Relaxed structures: K4SnO4

In K4SnO4, one K atom in 16 (site 4 of 4) was replaced by Na, Ca or Sr. All runs used one cell of 36 atoms, in which the atoms and the lattice relaxed.

K4SnO4 (P-1), relaxed in r2SCAN:
{"group": "P-1", "cell": {"a": 6.501, "b": 6.511, "c": 9.752, "alpha": 71.71, "beta": 79.76, "gamma": 67.14}, "sites": [["K", "2i", 0.223, 0.4602, 0.115], ["K", "2i", 0.2412, 0.2618, 0.525], ["K", "2i", 0.2588, 0.9112, 0.3309], ["K", "2i", 0.2742, 0.0118, 0.9407], ["O", "2i", 0.0323, 0.797, 0.878], ["O", "2i", 0.1342, 0.6589, 0.5849], ["O", "2i", 0.4642, 0.3423, 0.8551], ["O", "2i", 0.468, 0.8473, 0.6923], ["Sn", "2i", 0.2787, 0.6552, 0.7467]]}

K4SnO4 (P-1), relaxed in r2SCAN+rVV10:
{"group": "P-1", "cell": {"a": 6.459, "b": 6.486, "c": 9.655, "alpha": 71.79, "beta": 79.45, "gamma": 67.09}, "sites": [["K", "2i", 0.2181, 0.4634, 0.1187], ["K", "2i", 0.241, 0.2616, 0.5291], ["K", "2i", 0.2548, 0.9163, 0.3322], ["K", "2i", 0.2772, 0.0097, 0.9409], ["O", "2i", 0.0321, 0.797, 0.8803], ["O", "2i", 0.1286, 0.6616, 0.5854], ["O", "2i", 0.466, 0.34, 0.854], ["O", "2i", 0.4706, 0.8461, 0.6911], ["Sn", "2i", 0.2795, 0.6542, 0.7468]]}

K4SnO4 (P-1), relaxed in HSE06:
{"group": "P-1", "cell": {"a": 6.525, "b": 6.533, "c": 9.81, "alpha": 80.32, "beta": 71.67, "gamma": 67.31}, "sites": [["K", "2i", 0.0156, 0.2696, 0.9388], ["K", "2i", 0.0975, 0.7359, 0.6716], ["K", "2i", 0.2613, 0.2416, 0.5199], ["K", "2i", 0.456, 0.2296, 0.1107], ["O", "2i", 0.1521, 0.5358, 0.3063], ["O", "2i", 0.2041, 0.9669, 0.1254], ["O", "2i", 0.3453, 0.4613, 0.8558], ["O", "2i", 0.346, 0.8569, 0.4171], ["Sn", "2i", 0.3442, 0.7225, 0.2542]]}

Na substituting for K (site 4 of 4) in K4SnO4 (P-1), 1 in 16, relaxed in r2SCAN:
36
Lattice="-3.9654 5.9616 -0.0476 -0.7936 -3.396 9.2123 9.0065 5.8779 0.0597" pbc="T T T"
K 0.793 6.03 0.523
K 7.238 5.976 0.558
O 0.509 1.506 1.121
K 2.825 3.053 1.098
O 3.049 7.369 1.066
K 5.308 8.912 1.084
O 5.378 4.208 1.298
O -1.109 4.269 1.309
Sn -0.51 2.689 2.335
Sn 2.038 8.591 2.266
O 0.408 7.613 2.805
O 6.868 7.57 2.899
K 4.545 6.193 3.004
K -1.95 6.266 3.014
O 0.702 3.071 3.831
O 3.258 8.987 3.75
K 7.622 5.532 4.417
K 1.137 5.595 4.368
K -3.371 2.872 4.855
K 3.137 2.874 4.877
O 3.564 5.408 5.362
O 1.018 -0.51 5.462
K -0.272 2.218 6.179
K 6.187 2.197 6.21
O -2.6 0.778 6.412
O 3.9 0.869 6.431
Sn 2.272 -0.123 6.926
Sn 4.721 5.713 6.915
O 5.135 4.065 7.934
O -1.144 4.217 7.859
O 1.334 1.126 8.143
K 1.451 5.439 8.13
O 3.738 6.962 8.091
K -1.014 -0.471 8.158
K -3.05 2.459 8.651
Na 3.342 2.459 8.694

Na substituting for K (site 4 of 4) in K4SnO4 (P-1), 1 in 16, relaxed in PBEsol:
36
Lattice="-3.9613 5.9569 -0.0374 -0.7966 -3.3802 9.1812 8.9621 5.85 0.0525" pbc="T T T"
K 0.794 6.005 0.542
K 7.204 5.947 0.562
O 0.512 1.501 1.113
K 2.827 3.029 1.073
O 3.032 7.348 1.069
K 5.278 8.873 1.065
O 5.353 4.198 1.3
O -1.121 4.268 1.294
Sn -0.514 2.687 2.331
Sn 2.016 8.565 2.283
O 0.377 7.578 2.8
O 6.815 7.532 2.88
K -1.965 6.234 2.997
K 4.509 6.156 2.983
O 0.685 3.084 3.84
O 3.225 8.967 3.782
K 7.566 5.514 4.411
K 1.116 5.592 4.376
K -3.361 2.872 4.831
K 3.115 2.856 4.835
O 3.536 5.373 5.325
O 1.004 -0.516 5.417
K -0.274 2.24 6.17
K 6.151 2.21 6.202
O -2.593 0.802 6.399
O 3.883 0.882 6.411
Sn 2.25 -0.123 6.893
Sn 4.681 5.701 6.886
O -1.152 4.211 7.848
O 5.105 4.053 7.918
K -1.031 -0.447 8.146
O 1.308 1.133 8.113
K 1.411 5.451 8.135
O 3.688 6.953 8.064
K -3.062 2.473 8.618
Na 3.305 2.479 8.617

Na substituting for K (site 4 of 4) in K4SnO4 (P-1), 1 in 16, relaxed in r2SCAN+rVV10:
36
Lattice="-3.926 5.9078 -0.0668 -0.7769 -3.3899 9.118 8.9746 5.8631 0.0711" pbc="T T T"
K 0.792 5.999 0.518
K 7.197 5.968 0.557
O 3.055 7.31 1.032
O 0.501 1.47 1.1
K 2.782 3.07 1.137
K 5.283 8.91 1.114
O 5.34 4.217 1.252
O -1.08 4.254 1.294
Sn 2.049 8.554 2.213
Sn -0.497 2.668 2.309
O 0.423 7.594 2.784
O 6.842 7.564 2.897
K -1.916 6.239 3.002
K 4.544 6.19 2.993
O 3.304 8.944 3.672
O 0.754 3.023 3.78
K 1.163 5.544 4.252
K 7.624 5.516 4.337
K -3.347 2.839 4.847
K 3.146 2.869 4.892
O 3.54 5.406 5.308
O 0.993 -0.507 5.426
K -0.238 2.167 6.096
K 6.18 2.163 6.119
O -2.553 0.726 6.325
O 3.915 0.823 6.342
Sn 4.732 5.672 6.844
Sn 2.284 -0.14 6.863
O 5.111 4.008 7.844
O -1.109 4.14 7.767
K -0.96 -0.532 8.029
K 1.517 5.329 7.975
O 3.765 6.934 8.012
O 1.367 1.125 8.073
K -2.986 2.403 8.549
Na 3.371 2.397 8.647

Na substituting for K (site 4 of 4) in K4SnO4 (P-1), 1 in 16, relaxed in HSE06:
36
Lattice="-3.9885 5.9888 -0.0353 -0.8193 -3.4061 9.2515 9.0352 5.8889 0.0348" pbc="T T T"
K 0.81 6.038 0.539
K 7.258 5.981 0.543
O 0.497 1.522 1.134
K 2.847 3.051 1.083
O 3.047 7.409 1.085
K 5.319 8.936 1.067
O 5.413 4.214 1.311
O -1.103 4.282 1.325
Sn -0.516 2.702 2.346
Sn 2.038 8.621 2.288
O 0.411 7.646 2.815
O 6.894 7.606 2.889
K 4.55 6.193 3.008
K -1.979 6.267 3.031
O 0.677 3.094 3.845
O 3.237 9.028 3.777
K 1.125 5.615 4.385
K 7.623 5.552 4.426
K -3.392 2.889 4.877
K 3.14 2.872 4.874
O 3.567 5.404 5.369
O 1.011 -0.515 5.481
K 6.18 2.218 6.225
K -0.279 2.254 6.206
O 3.883 0.846 6.436
O -2.651 0.768 6.453
Sn 2.256 -0.127 6.942
Sn 4.701 5.727 6.926
O 5.094 4.079 7.943
O -1.196 4.241 7.884
O 3.72 6.976 8.094
K -1.049 -0.463 8.2
O 1.338 1.128 8.158
K 1.416 5.463 8.173
K -3.103 2.481 8.688
Na 3.309 2.49 8.69

Ca substituting for K (site 4 of 4) in K4SnO4 (P-1), 1 in 16, relaxed in r2SCAN:
36
Lattice="-3.965 5.867 -0.042 -0.819 -3.3505 9.1233 9.2354 5.9353 0.1076" pbc="T T T"
K 0.832 5.981 0.594
K 7.524 6.024 0.65
O 3.198 7.274 0.969
O 0.509 1.511 1.09
O 5.445 4.283 1.103
K 2.834 2.978 1.206
K 5.507 8.953 1.213
O -1.106 4.262 1.294
Sn 2.203 8.59 2.147
Sn -0.484 2.696 2.335
O 0.602 7.626 2.798
O -2.11 1.693 2.866
K 1.99 0.343 3.064
K 4.693 6.289 3.127
O 3.552 8.993 3.531
O 0.841 3.061 3.757
K 1.164 5.589 4.361
K 7.841 5.569 4.428
K 3.282 2.953 4.84
K -3.337 2.861 4.873
O 3.572 5.493 5.405
O 0.998 -0.379 5.498
K -0.156 2.196 6.086
K 6.389 2.257 6.119
O 6.558 6.562 6.471
O 3.973 1.049 6.583
Sn 2.361 -0.094 6.899
Sn 4.835 5.686 6.913
O -1.066 4.124 7.793
O 5.032 3.96 7.921
K 1.649 5.334 7.92
K -0.917 -0.377 8.073
O 3.912 6.968 8.1
O 1.528 1.191 8.194
K -3.075 2.409 8.533
Ca 3.517 2.361 8.691

Ca substituting for K (site 4 of 4) in K4SnO4 (P-1), 1 in 16, relaxed in PBEsol:
36
Lattice="-3.9561 5.851 -0.0392 -0.8206 -3.3396 9.0865 9.2071 5.914 0.1023" pbc="T T T"
K 0.839 5.964 0.598
K 7.504 6.001 0.653
O 3.193 7.247 0.959
O 0.515 1.505 1.074
O 5.42 4.284 1.094
K 2.834 2.96 1.183
K 5.489 8.908 1.195
O -1.112 4.262 1.278
Sn 2.191 8.568 2.145
Sn -0.484 2.692 2.325
O 0.582 7.595 2.785
K -1.993 6.176 2.997
O 7.092 7.592 2.953
K 4.657 6.262 3.108
O 3.543 8.967 3.537
O 0.836 3.066 3.755
K 1.15 5.579 4.349
K 7.805 5.552 4.414
K -3.316 2.85 4.844
K 3.271 2.939 4.811
O 3.545 5.464 5.369
O 0.99 -0.384 5.456
K -0.128 2.204 6.067
K 6.377 2.256 6.11
O 6.539 6.542 6.44
O 3.966 1.054 6.554
Sn 2.351 -0.098 6.867
Sn 4.811 5.663 6.882
O -1.061 4.098 7.763
O 5.019 3.933 7.894
K 1.632 5.333 7.905
K -0.927 -0.363 8.051
O 3.887 6.95 8.074
O 1.516 1.195 8.165
K -3.078 2.402 8.491
Ca 3.501 2.353 8.652

Ca substituting for K (site 4 of 4) in K4SnO4 (P-1), 1 in 16, relaxed in r2SCAN+rVV10:
36
Lattice="-3.9413 5.8397 -0.0503 -0.7877 -3.3304 9.0683 9.1581 5.8928 0.1292" pbc="T T T"
K 0.811 5.945 0.595
K 7.454 5.985 0.669
O 3.17 7.227 0.969
O 0.511 1.491 1.09
O 5.391 4.254 1.11
K 2.802 2.976 1.216
K 5.454 8.914 1.224
O -1.112 4.235 1.276
Sn 2.172 8.538 2.144
Sn -0.485 2.68 2.326
O 0.572 7.572 2.788
O 7.046 7.569 2.973
K 1.999 0.346 3.053
K 4.662 6.247 3.111
O 3.52 8.934 3.528
O 0.838 3.043 3.745
K 1.161 5.556 4.343
K 7.797 5.528 4.404
K -3.315 2.847 4.843
K 3.257 2.936 4.83
O 3.554 5.463 5.381
O 1.003 -0.387 5.463
K -0.167 2.168 6.056
K 6.359 2.245 6.092
O 6.542 6.54 6.443
O 3.972 1.05 6.553
Sn 2.364 -0.096 6.86
Sn 4.824 5.658 6.881
O -1.029 4.106 7.755
O 5.035 3.941 7.893
K 1.654 5.298 7.87
K -0.894 -0.399 8.017
O 1.521 1.187 8.146
O 3.895 6.938 8.061
K -3.023 2.406 8.474
Ca 3.511 2.349 8.645

Ca substituting for K (site 4 of 4) in K4SnO4 (P-1), 1 in 16, relaxed in HSE06:
36
Lattice="-3.9836 5.8774 -0.024 -0.8859 -3.3709 9.1615 9.3455 5.991 0.0574" pbc="T T T"
K 0.878 6.01 0.595
K 7.628 6.07 0.616
O 3.243 7.33 0.957
O 0.504 1.539 1.083
O 5.531 4.322 1.084
K 2.88 2.97 1.186
K 5.587 8.982 1.184
O -1.092 4.286 1.313
Sn 2.261 8.643 2.133
Sn -0.478 2.715 2.333
O 0.67 7.69 2.796
O -2.09 1.718 2.889
K -2.038 6.191 3.031
K 4.723 6.321 3.13
O 3.602 9.064 3.504
O 0.829 3.093 3.753
K 1.164 5.621 4.36
K 7.896 5.622 4.429
K 3.307 2.966 4.819
K -3.35 2.86 4.9
O 3.591 5.509 5.403
O 1.004 -0.368 5.512
K -0.112 2.244 6.096
K 6.428 2.291 6.119
O 6.551 6.548 6.465
O 3.943 1.033 6.582
Sn 2.339 -0.093 6.925
Sn 4.83 5.7 6.919
O -1.124 4.122 7.802
O 5.006 3.975 7.913
K 1.64 5.386 7.954
K -0.977 -0.346 8.116
O 3.927 6.983 8.109
O 1.525 1.184 8.226
K -3.165 2.397 8.567
Ca 3.507 2.376 8.705

Sr substituting for K (site 4 of 4) in K4SnO4 (P-1), 1 in 16, relaxed in r2SCAN:
36
Lattice="-3.98 5.9449 -0.0285 -0.8189 -3.3719 9.173 9.1973 5.9654 0.1003" pbc="T T T"
K 0.801 6.034 0.596
K 7.541 6.043 0.679
O 3.148 7.401 1.019
O 0.51 1.54 1.1
K 2.818 2.97 1.174
O 5.452 4.299 1.196
K 5.483 9.043 1.219
O -1.128 4.301 1.313
Sn 2.153 8.669 2.232
Sn -0.493 2.726 2.341
O 0.545 7.675 2.82
K -1.987 6.288 3.038
O 7.082 7.669 2.957
K 4.653 6.366 3.194
O 3.49 9.049 3.635
O 0.803 3.097 3.783
K 1.12 5.629 4.407
K 7.776 5.602 4.447
K 3.248 2.971 4.826
K -3.318 2.938 4.864
O 0.993 -0.403 5.469
O 3.538 5.506 5.469
K -0.202 2.208 6.119
K 2.407 8.202 6.112
O 6.506 6.711 6.466
O 3.922 1.025 6.561
Sn 2.308 -0.114 6.909
Sn 4.825 5.776 6.945
O -1.086 4.2 7.831
O 5.196 4.086 7.96
K 1.588 5.437 8.004
K -1.019 -0.398 8.123
O 1.42 1.139 8.2
O 3.872 7.02 8.154
K -3.09 2.477 8.583
Sr 3.517 2.422 8.735

Sr substituting for K (site 4 of 4) in K4SnO4 (P-1), 1 in 16, relaxed in PBEsol:
36
Lattice="-3.9708 5.9253 -0.0255 -0.8185 -3.3574 9.135 9.1666 5.9394 0.0975" pbc="T T T"
K 0.805 6.011 0.603
K 7.52 6.016 0.682
O 3.141 7.365 1.01
O 0.517 1.53 1.092
K 2.815 2.949 1.151
O 5.425 4.296 1.181
K 5.468 8.991 1.198
O -1.135 4.294 1.296
Sn 2.139 8.64 2.226
Sn -0.494 2.719 2.335
O 0.523 7.641 2.807
O 7.045 7.627 2.942
K -2 6.246 3.014
K 4.618 6.333 3.17
O 3.474 9.022 3.64
O 0.794 3.104 3.788
K 1.111 5.62 4.397
K 7.741 5.583 4.438
K -3.303 2.924 4.836
K 3.235 2.955 4.798
O 0.987 -0.408 5.428
O 3.519 5.479 5.427
K -0.182 2.215 6.104
K 6.373 2.259 6.131
O 6.493 6.691 6.443
O 3.919 1.032 6.535
Sn 2.3 -0.116 6.877
Sn 4.803 5.751 6.913
O -1.082 4.174 7.806
O 5.174 4.055 7.932
K 1.575 5.428 7.986
K -1.023 -0.382 8.105
O 3.846 7.001 8.125
O 1.409 1.146 8.17
K -3.092 2.472 8.54
Sr 3.499 2.41 8.695

Sr substituting for K (site 4 of 4) in K4SnO4 (P-1), 1 in 16, relaxed in r2SCAN+rVV10:
36
Lattice="-3.9568 5.9146 -0.0362 -0.789 -3.3502 9.1135 9.1248 5.9223 0.1214" pbc="T T T"
K 0.783 5.998 0.596
K 7.476 5.999 0.698
O 3.122 7.354 1.017
O 0.512 1.521 1.092
K 2.788 2.968 1.187
O 5.399 4.274 1.204
K 5.43 9 1.236
O -1.132 4.278 1.297
Sn 2.126 8.616 2.227
Sn -0.493 2.709 2.326
O 0.522 7.62 2.81
K -1.963 6.261 3.016
O 7.01 7.609 2.954
K 4.619 6.319 3.179
O 3.468 8.991 3.624
O 0.809 3.074 3.763
K 1.115 5.593 4.381
K 7.731 5.562 4.425
K -3.292 2.926 4.831
K 3.227 2.952 4.811
O 0.991 -0.403 5.437
O 3.512 5.472 5.449
K -0.198 2.188 6.087
K 2.402 8.153 6.077
O 6.486 6.686 6.435
O 3.922 1.024 6.522
Sn 2.31 -0.115 6.87
Sn 4.811 5.744 6.913
O -1.05 4.179 7.788
O 5.208 4.064 7.929
K 1.592 5.395 7.945
K -1.001 -0.42 8.056
O 3.853 6.984 8.118
O 1.419 1.138 8.153
K -3.041 2.471 8.521
Sr 3.516 2.413 8.684

Sr substituting for K (site 4 of 4) in K4SnO4 (P-1), 1 in 16, relaxed in HSE06:
36
Lattice="-3.9985 5.9559 -0.0142 -0.8755 -3.3914 9.2134 9.2902 6.0101 0.056" pbc="T T T"
K 0.836 6.056 0.601
K 7.63 6.079 0.648
O 3.184 7.443 1.008
O 0.508 1.562 1.11
K 2.855 2.96 1.15
O 5.525 4.327 1.171
K 5.557 9.06 1.179
O -1.117 4.311 1.329
Sn 2.196 8.711 2.214
Sn -0.491 2.74 2.35
O 0.596 7.732 2.816
O -2.103 1.725 2.88
K -2.029 6.268 3.048
K 4.681 6.389 3.188
O 3.511 9.109 3.618
O 0.779 3.132 3.796
K 7.831 5.645 4.45
K 1.126 5.664 4.413
K 3.265 2.984 4.813
K -3.344 2.93 4.892
O 1.007 -0.407 5.482
O 3.57 5.528 5.457
K -0.182 2.247 6.139
K 6.425 2.296 6.142
O 6.509 6.697 6.47
O 3.895 1.011 6.575
Sn 2.29 -0.116 6.934
Sn 4.824 5.79 6.95
O -1.146 4.201 7.848
O 5.153 4.096 7.952
K 1.58 5.478 8.038
K -1.063 -0.37 8.179
O 1.413 1.129 8.227
O 3.887 7.038 8.156
K -3.168 2.469 8.619
Sr 3.5 2.428 8.752
